Er2Nd5Mn8Si10 (Cmmm)

The starting structure is that of Li8Nd7Ge10 (Cmmm), with the Nd on one of its sites replaced by Er, Li replaced by Mn, and Ge replaced by Si.

Method
VASP relaxed the atoms and the lattice in PBE, with PBE PAW potentials (Si, Mn_pv, Nd_3, Er_3), a 520 eV cutoff, Gaussian smearing of 0.1 eV and 6×4×4 k-points along the computed cell's own vectors. The spins are collinear and spin–orbit coupling is left out, so no moment has an orbital part. An atom's moment is the part within a sphere round it, so the atoms' moments needn't add up to the cell's. In a test, such moments on V to Ni lay typically 0.2 to 0.4 μB from measured ordered moments. In a test, a search of spin orders like the one below ended with antiparallel spins for three in four known antiferromagnets, and with parallel ones for seven in eight ferromagnets.

Computing times, on virtual CPUs of a shared Intel Xeon server
Method | k-points | Work | Runs | Total CPU time
PBE (VASP) | 6×4×4 | 1 cell of 25 atoms, relaxed | 6 | 13 h
A total includes any relaxation, mostly from another method's geometry, and further runs for band edges, spin states, other properties or references, whose cells and meshes can differ.

The 4f electrons of Nd are frozen in the core, as in Nd³⁺, so no computed moment includes theirs. By Hund's rules the free ion has 3.27 μB, from spin and orbit together, and a crystal's field can lower that. The 4f electrons of Er are frozen in the core, as in Er³⁺, so no computed moment includes theirs. By Hund's rules the free ion has 9 μB, from spin and orbit together, and a crystal's field can lower that. The PBE formation energy is against the pure elements, each relaxed by the same method, and has no fitted corrections. In a test on known compounds, such values lay typically 0.05 eV per atom from measured enthalpies, and over 0.18 in one case of ten. It doesn't show whether the crystal is stable against other compounds.

Results
Net spin moment of the 25-atom cell, without the 4f electrons of Nd and Er: PBE gives 0.00 μB
Formation energy: PBE gives −0.494 eV/atom
Volume: PBE gives 18.10 Å³ per atom

In PBE the state given has antiparallel spins that cancel, and no gap or one of under 0.1 eV. Its spins started with sizes of 4 μB on Mn. The crystal was first relaxed from a start with parallel spins, and two other patterns of signs were then tried at that geometry. The lower lay 7 meV per atom of Mn below the first state, so it was relaxed in its turn and is the one given. The first had parallel spins, with a net moment of 21.28 μB for this cell. So small a difference leaves the true order open. The relaxation kept the symmetry of the atoms and their starting spins. Any distortions of under 0.02 Å were then averaged out.

Structure
The crystal is orthorhombic (Cmmm). Its 25-atom cell in fractional coordinates:
a, b, c = 4.165, 6.856, 16.213 Å; α, β, γ = 77.79°, 90°, 90°
Si 0 0.0365 0.5693
Si 0 0.9635 0.4307
Si 0 0.6058 0.4307
Si 0 0.3942 0.5693
Si 0.5 0.3783 0.2435
Si 0.5 0.6217 0.7565
Si 0 0.0937 0.8127
Si 0 0.9063 0.1873
Si 0.5 0.6785 0
Si 0.5 0.3215 0
Mn 0.5 0.8824 0.848
Mn 0.5 0.1176 0.152
Mn 0.5 0.7304 0.152
Mn 0.5 0.2696 0.848
Mn 0 0.828 0.7217
Mn 0 0.172 0.2783
Mn 0 0.5497 0.2783
Mn 0 0.4503 0.7217
Nd 0.5 0.1613 0.6775
Nd 0.5 0.8387 0.3225
Nd 0.5 0.282 0.436
Nd 0.5 0.718 0.564
Nd 0 0 0
Er 0 0.4451 0.1098
Er 0 0.5549 0.8902

Spin moments in μB, without the 4f electrons of Nd and Er, in the same order of atoms:
PBE: −0.01 0.01 0.01 −0.01 0.09 −0.09 −0.09 0.09 0.00 0.00 2.72 −2.72 −2.72 2.72 2.63 −2.63 −2.63 2.63 −0.04 0.04 0.05 −0.05 0.00 0.00 0.00